Relaxed structures: MnTiO3

One point defect at a time was put into MnTiO3: Mn-on-Ti antisite; Mn vacancy. The perfect cell has 40 atoms. Its lattice was held, and the atoms relaxed.

MnTiO3 (R-3), spin-polarized, relaxed in PBE (VASP):
{"group": "R-3", "cell": {"a": 5.142, "c": 14.329}, "sites": [["Mn", "6c", 0, 0, 0.3569], ["O", "18f", 0.0151, 0.6433, 0.4218], ["Ti", "6c", 0, 0, 0.1465]]}

A neutral Mn-on-Ti antisite in MnTiO3 (R-3), 40-atom cell, spin-polarized, relaxed in PBE (VASP):
{"group": "R3", "cell": {"a": 10.284, "c": 14.329}, "sites": [["Mn", "3a", 0, 0, 0.1547], ["Mn", "3a", 0, 0, 0.3588], ["Mn", "3a", 0, 0, 0.6416], ["Mn", "9b", 0.004, 0.5024, 0.644], ["Mn", "9b", 0.1664, 0.8308, 0.6911], ["O", "9b", 0.0064, 0.1864, 0.5769], ["O", "9b", 0.0064, 0.1549, 0.2434], ["O", "9b", 0.007, 0.6853, 0.5788], ["O", "9b", 0.0183, 0.8478, 0.0905], ["O", "9b", 0.0192, 0.3454, 0.0869], ["O", "9b", 0.1536, 0.6754, 0.088], ["O", "9b", 0.1592, 0.1477, 0.7548], ["O", "9b", 0.1745, 0.0197, 0.9108], ["Ti", "3a", 0, 0, 0.8523], ["Ti", "9b", 0.0002, 0.4989, 0.1465], ["Ti", "9b", 0.0038, 0.5032, 0.8526]]}

A neutral Mn vacancy in MnTiO3 (R-3), 40-atom cell, spin-polarized, relaxed in PBE (VASP):
39
Lattice="5.1419 2.9687 -4.7763 0 5.9374 4.7763 5.1419 -2.9687 4.7763" pbc="T T T"
Ti 5.135 2.97 -2.69
O 4.432 1.567 -1.244
O 6.702 3.064 -1.244
O 4.27 4.281 -1.244
Mn 2.537 1.436 -0.333
Mn 7.761 1.488 -0.333
Mn 5.105 5.987 -0.333
Mn 5.134 2.971 0.346
O 3.428 0.019 1.165
O 8.549 2.971 1.164
O 3.427 5.927 1.164
O 8.568 0.187 1.296
O 1.007 1.389 1.294
O 6.139 1.389 1.303
O 3.262 2.893 1.302
O 6.003 4.631 1.303
O 5.828 7.336 1.295
Ti 5.09 0.002 2.073
Ti 7.729 4.417 2.072
Ti 2.583 4.493 2.072
Ti 2.538 1.507 2.712
Ti 7.7 1.453 2.713
Ti 5.165 5.95 2.713
O 4.198 1.173 3.412
O 7.161 3.058 3.41
O 4.045 4.682 3.411
O 4.506 -1.4 3.552
O 9.234 4.612 3.553
O 1.662 5.701 3.55
O 6.679 0.163 3.665
O 1.929 3.036 3.661
O 6.793 5.712 3.665
Mn 5.153 0.15 4.999
Mn 2.682 4.365 5
Mn 7.567 4.396 4.999
O 5.95 1.523 6.17
O 3.473 2.986 6.172
O 5.979 4.403 6.171
Ti 5.134 2.972 7.372
